Relaxed structures: Xe

Shear strain was applied to pure Xe between [001] and [110]. The strain is the decrease of the right angle between them, in hundredths of a radian. Only the atoms relaxed in the strained cells.

Xe (Im-3m), +1.2% shear strain between [001] and [110], relaxed in HSE06+D3 (VASP) (doubtful: two programs disagree under rVV10):
{"group": "C2/m", "cell": {"a": 5.265, "b": 7.446, "c": 4.534, "beta": 124.81}, "sites": [["Xe", "2a", 0, 0, 0]]}

Xe (Im-3m), +1.2% shear strain between [001] and [110], relaxed in rVV10 (Quantum ESPRESSO) (doubtful: two programs disagree under rVV10):
{"group": "C2/m", "cell": {"a": 4.812, "b": 6.805, "c": 4.144, "beta": 124.81}, "sites": [["Xe", "2a", 0, 0, 0]]}

Xe (Im-3m), +1.2% shear strain between [001] and [110], relaxed in r2SCAN+D3(BJ) (our DFT code) (doubtful: two programs disagree under rVV10):
{"group": "C2/m", "cell": {"a": 5.012, "b": 7.088, "c": 4.316, "beta": 124.81}, "sites": [["Xe", "2a", 0, 0, 0]]}

Xe (Im-3m), +1.2% shear strain between [001] and [110], relaxed in LDA (GPAW):
{"group": "C2/m", "cell": {"a": 4.656, "b": 6.584, "c": 4.009, "beta": 124.81}, "sites": [["Xe", "2a", 0, 0, 0]]}

Xe (Im-3m), +2.4% shear strain between [001] and [110], relaxed in HSE06+D3 (VASP) (doubtful: two programs disagree under rVV10):
{"group": "C2/m", "cell": {"a": 5.266, "b": 7.446, "c": 4.508, "beta": 124.35}, "sites": [["Xe", "2a", 0, 0, 0]]}

Xe (Im-3m), +3.6% shear strain between [001] and [110], relaxed in HSE06+D3 (VASP) (doubtful: two programs disagree under rVV10):
{"group": "C2/m", "cell": {"a": 5.266, "b": 7.446, "c": 4.483, "beta": 123.88}, "sites": [["Xe", "2a", 0, 0, 0]]}

Xe (Im-3m), +3.6% shear strain between [001] and [110], relaxed in rVV10 (Quantum ESPRESSO) (doubtful: two programs disagree under rVV10):
{"group": "C2/m", "cell": {"a": 4.813, "b": 6.805, "c": 4.096, "beta": 123.88}, "sites": [["Xe", "2a", 0, 0, 0]]}

Xe (Im-3m), +3.6% shear strain between [001] and [110], relaxed in r2SCAN+D3(BJ) (our DFT code) (doubtful: two programs disagree under rVV10):
{"group": "C2/m", "cell": {"a": 5.013, "b": 7.088, "c": 4.267, "beta": 123.88}, "sites": [["Xe", "2a", 0, 0, 0]]}

Xe (Im-3m), +3.6% shear strain between [001] and [110], relaxed in LDA (GPAW):
{"group": "C2/m", "cell": {"a": 4.656, "b": 6.584, "c": 3.963, "beta": 123.88}, "sites": [["Xe", "2a", 0, 0, 0]]}
